Orthorhombic ZrNiSi from first principles

The starting structure is Materials Project mp-1103272.

VASP relaxed the atoms and the lattice in PBE, with PBE PAW potentials (Si, Ni_pv, Zr_sv), a 520 eV cutoff, Gaussian smearing of 0.1 eV and 4×7×4 k-points along the computed cell's own vectors. The spins are collinear and spin–orbit coupling is left out, so no moment has an orbital part. An atom's moment is the part within a sphere round it, so the atoms' moments needn't add up to the cell's.

Computing times, on virtual CPUs of a shared server
Method | k-points | Work | Runs | Total CPU time
PBE (VASP) | 4×7×4 | 1 cell of 12 atoms, relaxed | 9 | 3.8 h
A total includes any relaxation, mostly from another method's geometry, and further runs for band edges, spin states, other properties or references, whose cells and meshes can differ.

The PBE formation energy is against the pure elements, each relaxed by the same method, and has no fitted corrections. In a test on known compounds, such values lay typically 0.05 eV per atom from measured enthalpies, and over 0.18 in one case of ten. It doesn't show whether the crystal is stable against other compounds.

Property | Method and value
Net spin moment of the 12-atom cell | PBE gives 0.00 μB
Formation energy | PBE gives −0.922 eV/atom
Volume | PBE gives 15.01 Å³ per atom

In PBE the state given has no atom with a moment of 0.1 μB or more, and no gap or one of under 0.1 eV. Its spins started with sizes of 1.5 μB on Ni. The crystal was first relaxed from a start with parallel spins, and two other patterns of signs were then tried at that geometry. Both ended with much the same moments as the first. An order that wasn't tried may lie lower. The relaxation kept the symmetry of the atoms and their starting spins. Any distortions of under 0.02 Å were then averaged out.

The crystal is orthorhombic, Pnma (No. 62), with a = 6.482 Å, b = 3.810 Å, c = 7.294 Å. These and the sites are of the conventional cell, and the computed one has 12 atoms.

Element | Site | Position | Spin moment in PBE (μB)
Si | 4c | 0.2263, 3/4, 0.3869 | 0.00
Ni | 4c | 0.1409, 1/4, 0.5618 | 0.00
Zr | 4c | 0.0165, 1/4, 0.1860 | 0.00